Relaxed structures: ScTaH2

The amount of Bi in strained ScTaH2 was varied, by putting it in place of one Sc atom in cells of 32 and 16 atoms. In each cell the atoms and the lattice normal to the strained plane relaxed.

ScTaH2 (Pmmm), under -0.75% of biaxial strain in the (001) plane ({001} on the underlying tetragonal axes), relaxed in PBEsol (GPAW):
{"group": "Pmmm", "cell": {"a": 2.998, "b": 3.001, "c": 4.912}, "sites": [["H", "2t", 0.5, 0.5, 0.2626], ["Sc", "1b", 0.5, 0, 0], ["Ta", "1g", 0, 0.5, 0.5]]}

Bi substituting for Sc in ScTaH2 (Pmmm), under -0.75% of biaxial strain in the (001) plane ({001} on the underlying tetragonal axes), 12.5% Bi, relaxed in PBEsol (GPAW):
{"group": "Fmmm", "cell": {"a": 9.942, "b": 11.991, "c": 12.005}, "sites": [["Bi", "4b", 0, 0, 0.5], ["H", "16n", 0.1258, 0, 0.1283], ["H", "16n", 0.1781, 0, 0.3129], ["H", "32p", 0.1313, 0.2476, 0.3745], ["Sc", "4a", 0, 0, 0], ["Sc", "8c", 0, 0.25, 0.25], ["Sc", "8h", 0, 0.2446, 0.5], ["Sc", "8i", 0, 0, 0.2581], ["Ta", "32p", 0.2474, 0.1247, 0.1203]]}

Bi substituting for Sc in ScTaH2 (Pmmm), under -0.75% of biaxial strain in the (001) plane ({001} on the underlying tetragonal axes), 25% Bi, relaxed in PBEsol (GPAW):
16
Lattice="-5.9956 0 0 0 6.0025 -0.001 -2.9978 -3.0004 -5.1314" pbc="T T T"
Bi -4.508 3.014 -4.833
H -7.506 -1.524 -3.822
H -7.506 1.512 -3.819
H -4.508 0.944 -3.493
H -4.508 -0.861 -3.447
Ta -6.02 1.538 -2.597
Ta -2.997 1.538 -2.597
Ta -6.014 4.455 -2.605
Ta -3.002 4.455 -2.605
H -1.511 1.599 -1.489
H -1.511 4.418 -1.501
H -4.508 1.494 -1.372
H -4.508 4.493 -1.374
Sc -1.511 3.014 -0.11
Sc -4.508 -0.009 -0.046
Sc -4.508 2.995 -0.015
